Monoclinic ZrTaTiWC4 from first principles

ZrTaTiWC4 was modelled from ZrNb2WC4 (C2/m; itself made from TaNbC2 by substitution) by replacing Nb by Ti, then replacing 50% of the Ti by Ta in an ordered pattern.

We optimised the atoms and lattice with plane-wave r2SCAN in our DFT code, keeping the symmetry. For comparison we relaxed it with the hybrid HSE06 (our DFT code) and PBEsol (our DFT code).

Computing times, on virtual CPUs of a shared AMD EPYC server
Method | k-points | One run
r2SCAN (our DFT code) | 12×12×7 | 2.9 min on 1 CPU
PBEsol (our DFT code) | 12×12×7 | 1.7 min on 1 CPU
TPSS (VASP) | 12×12×7 | not given
HISS (our DFT code) | 10×10×6 | 84 s on 6 CPUs
HSE06 (our DFT code) | 10×10×6 | 93 s on 6 CPUs
PBEsol+DMFT (w2dynamics) | 12×12×6 | not given
One run is the wall time to compute the 8-atom cell from scratch, at fixed geometry with those k-points, plus any analysis of its bands, orbitals and charges, which differs between methods. DMFT's k-points and times are for primitive cells, which can have fewer atoms, and one run covers its bands and all the iterations of its loop.

The formation energy's elemental references include diamond-cubic C. HSE06 tends to make a metal's bands too wide and its moments too large, so a GGA is often nearer to measurement. The density of states is a broadened average over interpolated bands, and can be 20% or more from the value at the Fermi level itself.

The crystal is monoclinic (Cm). Its primitive cell in fractional coordinates:
a, b, c = 5.462, 5.462, 5.463 Å; α, β, γ = 99.67°, 99.67°, 33.54°
C 0.1302 0.1302 0.368
C 0.3738 0.3738 0.1124
C 0.6262 0.6262 0.8849
C 0.8702 0.8702 0.6348
Zr 0.5022 0.5022 0.5015
Ta 0.7524 0.7524 0.251
Ti 0.2492 0.2492 0.7544
W 0.9957 0.9957 0.993

Property | r2SCAN | HSE06 | PBEsol
Formation energy (eV/atom) | −0.711 | −0.677 | −0.650
Volume per atom (Å³) | 11.08 | 10.93 | 10.87
Bulk modulus (GPa) | 298 | 313 | 305
Density of states within 0.4 eV of E_F (states/eV per atom) | 0.33 | 0.28 | 0.34
Shear modulus (GPa) | 206 | 219 | 208
Debye temperature from elasticity (K) | 660 | 678 | 661

It has no band gap in r2SCAN. It has none in HISS or HSE06 either. Dynamical mean-field theory (PBEsol+DMFT in w2dynamics; U = 3.7 eV and J = 0.57 eV on Ti d) describes the paramagnet at 600 K. Such results depend on U and J. The paramagnet is a Fermi liquid. It has a mass enhancement of 1.0 and no large unscreened d moment.

At 0 K, PBEsol finds no imaginary vibration at the zone centre. Its r2SCAN energy of mixing from ZrTi2WC4 and ZrTa2WC4 in the C2/m structure is −15 meV/atom.